Relaxed structures: Ge9Si7

One point defect at a time was put into Ge9Si7: Ge vacancy (site 5 of 9); Ge vacancy (site 8 of 9). The perfect cell has 32 atoms. Its lattice was held, and the atoms relaxed.

A neutral Ge vacancy (site 5 of 9) in Ge9Si7 (Pm), 32-atom cell, relaxed in PBEsol (GPAW):
31
Lattice="3.937 -0.0019 -6.8025 3.937 0.0019 6.8025 -3.937 -12.9022 -0.0001" pbc="T T T"
Ge 1.969 -8.384 -5.674
Si 3.872 -4.455 -4.494
Si 3.91 -2.043 -4.521
Ge 1.969 -11.781 -3.412
Ge 1.969 -5.598 -3.435
Si 1.969 -1.218 -3.395
Ge 0.183 -8.336 -2.312
Ge 3.754 -8.336 -2.312
Ge 0.023 -10.848 -2.24
Ge 1.969 -4.444 -1.206
Si 1.969 -1.99 -1.141
Si 5.906 -1.965 -1.119
Si -0.002 -11.745 0.001
Si 3.939 -11.745 0.001
Si 0.019 -7.615 -0.004
Si 3.918 -7.615 -0.004
Ge 0.02 -5.22 0.038
Ge 3.917 -5.22 0.038
Si 0.005 -1.228 0.011
Si 3.932 -1.228 0.011
Ge -1.969 -10.879 1.1
Ge 1.969 -10.918 1.1
Ge 1.969 -8.433 1.13
Si 4.002 -4.453 2.308
Si 3.964 -2.041 2.282
Ge 1.969 -11.699 3.414
Ge 1.969 -7.636 3.445
Ge 1.969 -5.187 3.357
Si 1.969 -1.299 3.391
Ge -0.023 -10.847 4.562
Ge 1.969 -4.393 5.685

A neutral Ge vacancy (site 8 of 9) in Ge9Si7 (Pm), 32-atom cell, relaxed in PBEsol (GPAW):
31
Lattice="3.937 -0.0019 -6.8025 3.937 0.0019 6.8025 -3.937 -12.9022 -0.0001" pbc="T T T"
Ge 1.97 -8.436 -5.697
Si 3.937 -2.065 -4.542
Ge 1.935 -5.309 -3.442
Si 2.005 -1.212 -3.397
Ge 1.907 -11.666 -3.345
Ge 1.646 -7.816 -3.275
Ge 3.937 -8.394 -2.335
Ge 0 -10.538 -2.174
Ge 1.968 -4.396 -1.157
Si 1.967 -1.964 -1.132
Si 5.907 -1.964 -1.132
Si 0 -7.812 -0.188
Si 3.937 -11.767 0.017
Si 0 -11.68 -0.005
Si 3.937 -7.671 -0.044
Ge 0 -5.36 -0.033
Ge 3.937 -5.256 0.03
Si 0 -1.221 0.009
Si 3.937 -1.166 -0.027
Ge -1.981 -10.912 1.123
Ge 1.981 -10.912 1.123
Ge 1.967 -8.434 1.106
Si 0 -4.493 2.244
Si 3.937 -4.34 2.263
Si 3.937 -1.922 2.268
Ge 2.002 -5.307 3.361
Si 1.932 -1.21 3.406
Ge 2.03 -11.664 3.458
Ge 2.291 -7.815 3.528
Ge 0 -10.879 4.582
Ge 1.969 -4.394 5.646
